Crystal record: Cu2MnSiS3Se (Cm)

Cu2MnSiS3Se was built from Cu2CdSiS3Se (Cm) by replacing Cd by Mn.

r2SCAN: meta-GGA DFT (VASP), gave the structure
G0W0@r2SCAN: many-body GW (VASP), at the r2SCAN geometry
PBEsol: plane-wave DFT (GPAW), relaxed for itself

Computing times, on virtual CPUs of a shared AMD EPYC server
Method | k-points | One run
r2SCAN (VASP) | 5×5×5 | not given
r2SCAN (GPAW) | 5×5×5 | 3.4 min on 8 CPUs
PBEsol (GPAW) | 5×5×5 | 5 min on 2 CPUs
revTPSS (VASP) | 5×5×5 | not given
PBEsol0 (VASP) | 3×3×3 | not given
HSE06 (VASP) | 3×3×3 | not given
G0W0@r2SCAN (VASP) | 3×3×4 | not given
evGW0@r2SCAN (VASP) | 3×3×3 | not given
PBEsol+DMFT (w2dynamics) | 8×8×6 | not given
One run is the wall time to compute the 8-atom cell from scratch, at fixed geometry with those k-points, plus any analysis of its bands, orbitals and charges, which differs between methods. DMFT's k-points and times are for primitive cells, which can have fewer atoms, and one run covers its bands and all the iterations of its loop.

The G0W0@r2SCAN gap is rough, as its basis and k-mesh aren't fully converged. The formation energy's elemental references include antiferromagnetic fcc Mn and the S8 molecule. Bulk Cu2MnSiS3Se was computed with parallel spins. At its relaxed geometry under PBEsol, one antiparallel start ends within 15 meV per magnetic atom, so the true order is left open.

The crystal is monoclinic (Cm). Its primitive cell in extended XYZ format, in Å:
8
Lattice="3.8363 -3.8287 -0.0035 3.8363 3.8287 -0.0035 -3.7795 0 5.2076" pbc="T T T"
Si 5.722 0 2.513
S 4.011 0 3.808
S 1.904 2.102 1.232
S 1.904 -2.102 1.232
Cu 3.83 -2.019 0.003
Cu 3.83 2.019 0.003
Se -0.112 0 3.868
Mn 1.998 0 2.45

Property | Method and value
Band gap (eV) | r2SCAN gives 1.13, G0W0@r2SCAN gives 2.12, PBEsol gives 0.30
Formation energy (eV/atom) | r2SCAN gives −0.674, PBEsol gives −0.448
Spin moment per atom (μB) | r2SCAN gives 0.62, PBEsol gives 0.62
Volume per atom (Å³) | r2SCAN gives 19.11, PBEsol gives 18.66

In r2SCAN the valence edge is mainly Cu d and S p; the conduction edge is mainly Mn d. The self-consistent evGW0@r2SCAN in the program VASP gives a band gap of 2.22 eV. The hybrid PBEsol0 in the program VASP disagrees on the band gap, giving 3.00 eV. Dynamical mean-field theory (PBEsol+DMFT in w2dynamics; U = 6 eV and J = 0.76 eV on Mn d; a static U of 3 eV on S p and 3 eV on Se p) describes the paramagnet at 600 K. Such results depend on U and J, and a gap is typically 0.6 eV off. The paramagnet is an insulator, whose states are 2% Mn d just below the gap and 8% just above. It has a gap of about 2.0 eV and unscreened d moments of up to 4.8 μB.

At 0 K, PBEsol finds no imaginary vibration at the zone centre.